Ta3MnS8 (R-3m)

Ta3MnS8 was derived from NbS2 (R-3m) by replacing Nb by Mn, then replacing 75% of the Mn by Ta in an ordered pattern.

How was it computed?
r2SCAN+rVV10: meta-GGA DFT (our DFT code), gave the structure
HSE06: hybrid DFT (VASP), at the r2SCAN+rVV10 geometry
rVV10: plane-wave DFT (our DFT code), relaxed for itself

Computing times, on virtual CPUs of a shared AMD EPYC server
Method | k-points | One run
r2SCAN+rVV10 (our DFT code) | 7×7×7 | 71 s on 2 CPUs
rVV10 (our DFT code) | 7×7×7 | 78 s on 1 CPU
HSE06 (VASP) | 4×4×4 | not given
PBEsol+DMFT (w2dynamics) | 6×6×6 | not given
One run is the wall time to compute the 12-atom cell from scratch, at fixed geometry with those k-points, plus any analysis of its bands, orbitals and charges, which differs between methods. DMFT's k-points and times are for primitive cells, which can have fewer atoms, and one run covers its bands and all the iterations of its loop.

r2SCAN+rVV10 tends to overstate a metal's moments. The formation energy's elemental references include antiferromagnetic fcc Mn and the S8 molecule. Bulk Ta3MnS8 was computed with parallel spins. At its relaxed geometry under rVV10, the lower of two antiparallel starts ends within 15 meV per magnetic atom, so the true order is left open. That test may not hold for r2SCAN+rVV10, which finds much larger moments.

Where are the atoms?
{"space_group": "R-3m (No. 166, hexagonal axes)", "abc_angstrom": [6.85, 6.85, 17.856], "angles": [90, 90, 120], "sites": [["S", "18h", 0.1671, 0.3341, 0.081], ["S", "6c", 0, 0, 0.2499], ["Ta", "9e", 0, 0.5, 0], ["Mn", "3a", 0, 0, 0]]}

What does the calculation predict?
Property | r2SCAN+rVV10 | HSE06 | rVV10
Formation energy (eV/atom) | −1.167 | n/a | −1.012
Spin moment per atom (μB) | 0.35 | 0.42 | 0.17
Volume per atom (Å³) | 20.15 | n/a | 19.94
Bulk modulus (GPa) | n/a | n/a | 41

It has no band gap in r2SCAN+rVV10. The hybrid HSE06 in our DFT code has no result, as its electronic state failed the program's own checks. Dynamical mean-field theory (PBEsol+DMFT in w2dynamics; U = 6 eV and J = 0.76 eV on Mn d; a static U of 3 eV on S p) describes the paramagnet at 600 K. Such results depend on U and J, and some true Mott insulators stay metals. The paramagnet is a metal whose carriers scatter off the localised d electrons of Mn, so no mass enhancement is given. It has unscreened d moments of up to 3.8 μB.

What is known of its stability?
At 0 K, r2SCAN+rVV10 finds no imaginary vibration at the zone centre.